Relaxed structures: GaGeTe

In GaGeTe, a fraction x of the Te atoms was replaced by S. Every composition used one cell of 12 atoms with 4 of these sites, and the atoms and the lattice relaxed.

GaGeTe (C2/m), relaxed in rev-vdW-DF2 (VASP):
{"group": "C2/m", "cell": {"a": 7.092, "b": 4.105, "c": 11.871, "beta": 101.35}, "sites": [["Ga", "4i", 0.2477, 0, 0.7447], ["Ge", "4i", 0.1779, 0, 0.5339], ["Te", "4i", 0.1174, 0.5, 0.8544]]}

GaGeTe (C2/m), relaxed in r2SCAN+D3(BJ) (GPAW):
{"group": "C2/m", "cell": {"a": 7.001, "b": 4.05, "c": 11.908, "beta": 101.25}, "sites": [["Ga", "4i", 0.2473, 0, 0.7418], ["Ge", "4i", 0.1781, 0, 0.5341], ["Te", "4i", 0.1165, 0.5, 0.8494]]}

Ga2Ge2TeS (P2/m), relaxed in r2SCAN+D3(BJ) (GPAW):
{"group": "P2/m", "cell": {"a": 6.729, "b": 3.927, "c": 11.741, "beta": 104.69}, "sites": [["Ga", "2m", 0.4506, 0, 0.7507], ["Ga", "2n", 0.0686, 0.5, 0.2494], ["Ge", "2m", 0.3498, 0, 0.5378], ["Ge", "2n", 0.1513, 0.5, 0.463], ["S", "2n", 0.3566, 0.5, 0.1691], ["Te", "2m", 0.1577, 0, 0.8669]]}

Ga4Ge4TeS3 (Pm), relaxed in r2SCAN+D3(BJ) (GPAW):
{"group": "Pm", "cell": {"a": 6.636, "b": 3.849, "c": 11.376, "beta": 101.08}, "sites": [["Ga", "1a", 0.2541, 0, 0.76], ["Ga", "1a", 0.7581, 0, 0.2464], ["Ga", "1b", 0.2372, 0.5, 0.2474], ["Ga", "1b", 0.7528, 0.5, 0.758], ["Ge", "1a", 0.1822, 0, 0.5437], ["Ge", "1a", 0.823, 0, 0.4634], ["Ge", "1b", 0.3205, 0.5, 0.4639], ["Ge", "1b", 0.6808, 0.5, 0.5407], ["S", "1a", 0.6166, 0, 0.8441], ["S", "1b", 0.1133, 0.5, 0.8435], ["S", "1b", 0.8867, 0.5, 0.1606], ["Te", "1a", 0.3746, 0, 0.1283]]}

GaGeS (C2/m), relaxed in rev-vdW-DF2 (VASP):
{"group": "C2/m", "cell": {"a": 6.567, "b": 3.811, "c": 11.079, "beta": 101.36}, "sites": [["Ga", "4i", 0.2429, 0.5, 0.2321], ["Ge", "4i", 0.1816, 0, 0.5429], ["S", "4i", 0.1208, 0.5, 0.8583]]}

GaGeS (C2/m), relaxed in r2SCAN+D3(BJ) (GPAW):
{"group": "C2/m", "cell": {"a": 6.526, "b": 3.773, "c": 11.032, "beta": 101.39}, "sites": [["Ga", "4i", 0.2441, 0.5, 0.2343], ["Ge", "4i", 0.1808, 0, 0.5422], ["S", "4i", 0.1194, 0.5, 0.8559]]}
